Relaxed structures: SnPtSe4

In SnPtSe4, every Se atom was replaced by S or Te. Each began in the structure of SnPtSe4, and the atoms and the lattice relaxed within its symmetry.

SnPtS4 (P-3m1), held on the lattice of SnPtSe4, relaxed in PBE+D3(BJ) (VASP):
{"group": "P-3m1", "cell": {"a": 3.811, "c": 10.747}, "sites": [["Pt", "1b", 0, 0, 0.5], ["S", "2d", "1/3", "2/3", 0.1339], ["S", "2d", "1/3", "2/3", 0.6019], ["Sn", "1a", 0, 0, 0]]}
